Relaxed structures: AlBN2

In AlBN2, every N atom was replaced by P, As or Sb. Each began in the structure of AlBN2, and the atoms and the lattice relaxed within its symmetry.

AlBN2 (C2/m), unstable to distortion according to a learned potential, relaxed in rev-vdW-DF2 (VASP):
{"group": "C2/m", "cell": {"a": 26.227, "b": 2.755, "c": 5.013, "beta": 98.89}, "sites": [["Al", "4i", 0.0651, 0.5, 0.4626], ["Al", "4i", 0.1945, 0.5, 0.7349], ["B", "4i", 0.0646, 0, 0.9636], ["B", "4i", 0.1911, 0, 0.2364], ["N", "4i", 0.0642, 0, 0.6773], ["N", "4i", 0.0651, 0.5, 0.1034], ["N", "4i", 0.1867, 0, 0.516], ["N", "4i", 0.1952, 0.5, 0.0981]]}

AlBP2 (C2/m), relaxed in rev-vdW-DF2 (VASP):
{"group": "C2/m", "cell": {"a": 24.089, "b": 3.378, "c": 6.026, "beta": 99.33}, "sites": [["Al", "4i", 0.0956, 0.5, 0.4909], ["Al", "4i", 0.2172, 0.5, 0.7285], ["B", "4i", 0.0335, 0, 0.958], ["B", "4i", 0.1934, 0, 0.1869], ["P", "4i", 0.0386, 0, 0.624], ["P", "4i", 0.0732, 0.5, 0.0817], ["P", "4i", 0.164, 0.5, 0.0337], ["P", "4i", 0.173, 0, 0.4901]]}

AlBAs2 (C2/m), relaxed in rev-vdW-DF2 (VASP):
{"group": "C2/m", "cell": {"a": 25.218, "b": 3.569, "c": 6.36, "beta": 98.92}, "sites": [["Al", "4i", 0.0957, 0.5, 0.495], ["Al", "4i", 0.2178, 0.5, 0.7238], ["As", "4i", 0.041, 0, 0.6337], ["As", "4i", 0.072, 0.5, 0.0932], ["As", "4i", 0.1689, 0.5, 0.0372], ["As", "4i", 0.1725, 0, 0.4949], ["B", "4i", 0.0318, 0, 0.9653], ["B", "4i", 0.1975, 0, 0.197]]}

AlBSb2 (C2/m), relaxed in rev-vdW-DF2 (VASP):
{"group": "C2/m", "cell": {"a": 27.424, "b": 3.868, "c": 6.902, "beta": 98.61}, "sites": [["Al", "4i", 0.0994, 0.5, 0.5096], ["Al", "4i", 0.224, 0.5, 0.724], ["B", "4i", 0.0296, 0, 0.9753], ["B", "4i", 0.199, 0, 0.1941], ["Sb", "4i", 0.0429, 0, 0.6463], ["Sb", "4i", 0.0699, 0.5, 0.1093], ["Sb", "4i", 0.1711, 0.5, 0.0295], ["Sb", "4i", 0.1756, 0, 0.4986]]}
